Relaxed structures: Fe13Ge3

In Fe13Ge3, one Ge atom in 6 was replaced by Li or Mn. All runs used one cell of 32 atoms, in which the atoms and the lattice relaxed.

Li substituting for Ge in Fe13Ge3 (Pm-3m), 1 in 6, spin-polarized, relaxed in PBEsol:
{"group": "I4/mmm", "cell": {"a": 7.955, "c": 11.26}, "sites": [["Fe", "4c", 0, 0.5, 0], ["Fe", "4d", 0, 0.5, 0.25], ["Fe", "4e", 0, 0, 0.2511], ["Fe", "8h", 0.2497, 0.2497, 0.5], ["Fe", "16n", 0, 0.2508, 0.3783], ["Fe", "16n", 0, 0.2535, 0.1243], ["Ge", "2a", 0, 0, 0], ["Ge", "8f", 0.25, 0.25, 0.25], ["Li", "2b", 0, 0, 0.5]]}

Mn substituting for Ge in Fe13Ge3 (Pm-3m), 1 in 6, spin-polarized, relaxed in PBEsol:
{"group": "I4/mmm", "cell": {"a": 7.93, "c": 11.276}, "sites": [["Fe", "4c", 0, 0.5, 0], ["Fe", "4d", 0, 0.5, 0.25], ["Fe", "4e", 0, 0, 0.2503], ["Fe", "8h", 0.2498, 0.2498, 0], ["Fe", "16n", 0, 0.2481, 0.3783], ["Fe", "16n", 0, 0.2532, 0.1242], ["Ge", "2a", 0, 0, 0], ["Ge", "8f", 0.25, 0.25, 0.25], ["Mn", "2b", 0, 0, 0.5]]}
